Relaxed structures: Tc

In pure Tc, a fraction x of the Tc atoms was replaced by Co. Every composition used one cell of 4 atoms, and the atoms and the lattice relaxed.

Tc (Fm-3m), relaxed in WC (Quantum ESPRESSO):
{"group": "Fm-3m", "cell": {"a": 3.84}, "sites": [["Tc", "4a", 0, 0, 0]]}

Tc (Fm-3m), relaxed in rSCAN (VASP):
{"group": "Fm-3m", "cell": {"a": 3.844}, "sites": [["Tc", "4a", 0, 0, 0]]}

CoTc3 (Pm-3m), relaxed in WC (Quantum ESPRESSO):
{"group": "Pm-3m", "cell": {"a": 3.738}, "sites": [["Co", "1a", 0, 0, 0], ["Tc", "3c", 0, 0.5, 0.5]]}

CoTc (P4/mmm), relaxed in PBE (VASP):
{"group": "P4/mmm", "cell": {"a": 2.572, "c": 3.727}, "sites": [["Co", "1d", 0.5, 0.5, 0.5], ["Tc", "1a", 0, 0, 0]]}

CoTc (P4/mmm), relaxed in WC (Quantum ESPRESSO):
{"group": "P4/mmm", "cell": {"a": 2.553, "c": 3.681}, "sites": [["Co", "1d", 0.5, 0.5, 0.5], ["Tc", "1a", 0, 0, 0]]}

CoTc (P4/mmm), relaxed in rSCAN (VASP):
{"group": "P4/mmm", "cell": {"a": 2.542, "c": 3.716}, "sites": [["Co", "1d", 0.5, 0.5, 0.5], ["Tc", "1a", 0, 0, 0]]}

Co3Tc (Pm-3m), spin-polarized, relaxed in WC (Quantum ESPRESSO):
{"group": "Pm-3m", "cell": {"a": 3.527}, "sites": [["Co", "3d", 0, 0, 0.5], ["Tc", "1b", 0.5, 0.5, 0.5]]}

Co (Fm-3m), spin-polarized, relaxed in WC (Quantum ESPRESSO):
{"group": "Fm-3m", "cell": {"a": 3.472}, "sites": [["Co", "4a", 0, 0, 0]]}
